Ca2Pb3Ga3 (P-4m2)

This crystal was derived from Ca2Pb3Si3 (P-4m2; itself made from NaPb3 by substitution) by replacing Si by Ga.

Structure relaxed by PBEsol in the program GPAW. Relaxed separately: the machine-learned potential PET-MAD-S 1.6.

Computing times, on virtual CPUs of a shared server
Method | k-points | One run
PBEsol (GPAW) | 8×8×4 | 2.6 min on 2 CPUs
PET-MAD-S 1.6 | n/a | under 1 s on 1 CPU
One run is the wall time to compute the 8-atom cell from scratch, at fixed geometry with those k-points, plus any analysis of its bands, orbitals and charges, which differs between methods.

A machine-learned potential finds that this structure, once disturbed, distorts and gains at least 8 meV per atom. The density of states is a broadened average over interpolated bands, and can be 20% or more from the value at the Fermi level itself.

data_Ca2Pb3Ga3
_symmetry_space_group_name_H-M 'P-4m2'
_symmetry_Int_Tables_number 115
_cell_length_a 4.561
_cell_length_b 4.561
_cell_length_c 9.307
_cell_angle_alpha 90
_cell_angle_beta 90
_cell_angle_gamma 90
loop_
_atom_site_label
_atom_site_fract_x
_atom_site_fract_y
_atom_site_fract_z
Ga1 0.5 0 0.2628
Ga2 0.5 0.5 0.5
Ca1 0 0 0
Ca2 0 0 0.5
Pb1 0.5 0.5 0
Pb2 0 0.5 0.2606

At 0 K, PET-MAD-S 1.6 finds it unstable, with imaginary vibration in a supercell of 32 atoms (down to 37i cm⁻¹).

Property | Method and value
Formation energy (eV/atom) | PBEsol gives −0.308, PET-MAD-S 1.6 gives −0.286
Volume per atom (Å³) | PBEsol gives 24.21, PET-MAD-S 1.6 gives 25.30
Bulk modulus (GPa) | PET-MAD-S 1.6 gives 41
Density of states at E_F (states/eV per atom) | PBEsol gives 0.42

It has no band gap in PBEsol, and the states at the Fermi level are mainly Pb p and Ga p.